Relaxed structures: MnTiO3

One point defect at a time was put into MnTiO3: Ti vacancy; Mn-on-Ti antisite; Mn vacancy. The perfect cell has 40 atoms. Its lattice was held, and the atoms relaxed.

MnTiO3 (R3c), spin-polarized, relaxed in PBE (VASP):
{"group": "R3c", "cell": {"a": 5.181, "c": 14.016}, "sites": [["Mn", "6a", 0, 0, 0.2173], ["O", "18b", 0.0095, 0.3801, 0.272], ["Ti", "6a", 0, 0, 0.0005]]}

A neutral Ti vacancy in MnTiO3 (R3c), 40-atom cell, spin-polarized, relaxed in PBE (VASP):
39
Lattice="-5.1807 2.9911 -4.6719 0 5.9822 4.6719 5.1807 2.9911 -4.6719" pbc="T T T"
Ti 0.003 5.97 -9.318
Ti -2.522 4.546 -7.019
Ti 2.509 4.504 -7.01
O 0.839 7.581 -6.119
O 0.932 4.544 -6.034
O -1.695 5.874 -6.045
Mn 0.009 5.971 -5.012
O 1.625 6.116 -4.009
O -0.894 7.337 -4.024
O -0.771 4.422 -3.95
O -3.49 2.932 -3.81
O 4.376 4.496 -3.831
O -0.892 10.51 -3.815
O 1.78 2.884 -3.71
O -3.548 6.012 -3.724
O 1.787 9.066 -3.706
Mn -2.508 4.541 -2.886
Mn 2.502 4.548 -2.914
Mn 0.002 8.85 -2.894
Ti -5.154 5.917 -2.369
O 3.41 5.756 -1.666
O -1.514 9.039 -1.658
O -1.913 3.131 -1.641
O 0.992 1.276 -1.491
O 1.291 4.37 -1.495
O -1.997 5.687 -1.478
O -4.573 7.511 -1.487
O 0.746 7.885 -1.489
O 3.58 9.187 -1.481
Mn -0.015 3.012 -0.81
Mn 2.572 7.45 -0.805
Mn -2.567 7.481 -0.797
Ti 2.539 4.457 -0.017
Ti -2.58 4.576 -0.009
Ti 0.044 8.926 0.025
O -0.909 4.302 0.777
O 1.929 6.035 0.781
O -1.019 7.586 0.799
Mn 0.01 5.98 1.632

A neutral Mn-on-Ti antisite in MnTiO3 (R3c), 40-atom cell, spin-polarized, relaxed in PBE (VASP):
40
Lattice="-5.1807 2.9911 -4.6719 0 5.9822 4.6719 5.1807 2.9911 -4.6719" pbc="T T T"
Ti 2.584 4.492 -7.007
O 0.926 4.274 -6.14
O -1.953 6.034 -6.14
O 1.011 7.647 -6.14
Mn -0.006 5.985 -5.349
Ti 5.175 2.994 -4.664
O -3.528 2.788 -3.805
O 1.653 2.784 -3.818
O -0.649 4.544 -3.775
O 4.524 4.533 -3.805
O -3.607 6.149 -3.818
O 1.564 6.149 -3.775
O -0.932 7.262 -3.775
O 1.937 9.021 -3.818
O -1.014 10.634 -3.805
Mn -2.594 4.501 -3.018
Mn 2.573 4.485 -3.018
Mn 0.003 8.969 -3.018
Mn -0.006 5.986 -2.428
Ti 2.587 1.497 -2.335
Ti 5.173 5.984 -2.335
O 0.927 1.301 -1.475
O -1.951 3.035 -1.457
O 0.982 4.675 -1.494
O -1.634 5.785 -1.494
O 3.522 5.775 -1.457
O -4.528 7.519 -1.475
O 0.635 7.495 -1.494
O -1.588 9.145 -1.457
O 3.584 9.134 -1.475
Mn 0.01 3.041 -0.726
Mn -2.563 7.443 -0.726
Mn 2.536 7.47 -0.726
Ti -2.586 4.491 0.003
Ti 2.578 4.497 0.003
Ti -0.009 8.967 0.003
O -0.94 4.279 0.875
O 1.939 6.029 0.875
O -1.016 7.647 0.875
Mn -0.006 5.985 1.642

A neutral Mn vacancy in MnTiO3 (R3c), 40-atom cell, spin-polarized, relaxed in PBE (VASP):
39
Lattice="-5.1807 2.9911 -4.6719 0 5.9822 4.6719 5.1807 2.9911 -4.6719" pbc="T T T"
O 0.957 4.284 -6.171
O -1.964 6.034 -6.216
O 1.046 7.621 -6.188
Mn -0.031 5.98 -5.436
Ti -0.025 3.017 -4.705
Ti 2.576 7.446 -4.686
O -3.495 2.744 -3.912
O 1.603 2.782 -3.822
O -0.674 4.548 -3.811
O 4.56 4.479 -3.803
O -3.631 6.144 -3.846
O 1.581 6.13 -3.82
O -0.936 7.261 -3.845
O -0.978 10.655 -3.829
O 1.963 8.941 -3.747
Mn -2.609 4.451 -3.077
Mn 2.601 4.478 -3.031
Mn -0.036 8.997 -3.038
Ti -0.041 5.995 -2.322
Ti -5.124 6.061 -2.33
O -1.837 3.005 -1.494
O 0.97 4.666 -1.463
O 3.565 5.813 -1.504
O 0.627 7.532 -1.497
O -1.628 9.175 -1.497
O 0.868 1.494 -1.38
O -1.717 5.9 -1.435
O -4.34 7.458 -1.377
O 3.571 9.092 -1.402
Mn 2.554 7.453 -0.678
Mn -0.022 2.977 -0.548
Mn -2.598 7.515 -0.548
Ti 2.577 4.547 -0.003
O -0.905 4.081 0.74
O -1.173 7.705 0.723
O 2.076 6.071 0.837
Ti -2.495 7.383 2.342
Ti 2.46 7.471 2.325
Ti -0.043 5.96 4.578
